Crystal record: Ba2RuCdO6 (Fm-3m)

This crystal was modelled from Sr2RuZnO6 (I4/m) by replacing Sr by Ba, then replacing Zn by Cd.

Method
The geometry is from r2SCAN (our DFT code, 500 eV cutoff) under symmetry constraints. Values from the hybrid HSE06 (our DFT code) and PBEsol (our DFT code) follow a separate relaxation.

Computing times, on virtual CPUs of a shared AMD EPYC server
Method | k-points | One run
r2SCAN (our DFT code) | 7×7×7 | 59 s on 1 CPU
r2SCAN (VASP) | 7×7×7 | not given
PBEsol (our DFT code) | 7×7×7 | 28 s on 1 CPU
LAK (VASP) | 7×7×7 | not given
HSE06 (our DFT code) | 7×7×7 | 42 s on 12 CPUs
One run is the wall time to compute the 10-atom cell from scratch, at fixed geometry with those k-points, plus any analysis of its bands, orbitals and charges, which differs between methods.

r2SCAN tends to overstate a metal's moments. HSE06 tends to make a metal's bands too wide and its moments too large, so a GGA is often nearer to measurement. Bulk Ba2RuCdO6 was computed with parallel spins. At its relaxed geometry under PBEsol, the lower of two antiparallel starts ends within 15 meV per magnetic atom, so the true order is left open.

Structure
The crystal is cubic (Fm-3m). Its primitive cell in extended XYZ format, in Å:
10
Lattice="-2.9364 2.9364 4.1527 2.9364 -2.9364 4.1527 2.9364 2.9364 -4.1527" pbc="T T T"
O 0 0 2.238
O 0 0 6.067
O 1.583 1.583 0
O 1.354 1.354 4.153
O 1.354 -1.354 4.153
O -1.354 1.354 4.153
Cd 0 0 0
Ba 0 2.936 2.076
Ba 2.936 0 2.076
Ru 0 0 4.153

Properties
Property | Method and value
Formation energy (eV/atom) | r2SCAN gives −1.994, HSE06 gives −1.717, PBEsol gives −1.841
Spin moment per atom (μB) | r2SCAN gives 0.20, HSE06 gives 0.20, PBEsol gives 0.20
Volume per atom (Å³) | r2SCAN gives 14.32, HSE06 gives 14.23, PBEsol gives 14.04
Bulk modulus (GPa) | PBEsol gives 131

It has no band gap in r2SCAN, and the states at the Fermi level are mainly O p and Ru d. It has none in HSE06 either. The hybrid HSE12s in our DFT code has no result, as its electronic state failed the program's own checks. The hybrid HSE06 in the program VASP has no result, as it failed a test of convergence.

Stability
At 0 K, PBEsol finds it unstable, with imaginary vibration at the zone centre (down to 88i cm⁻¹).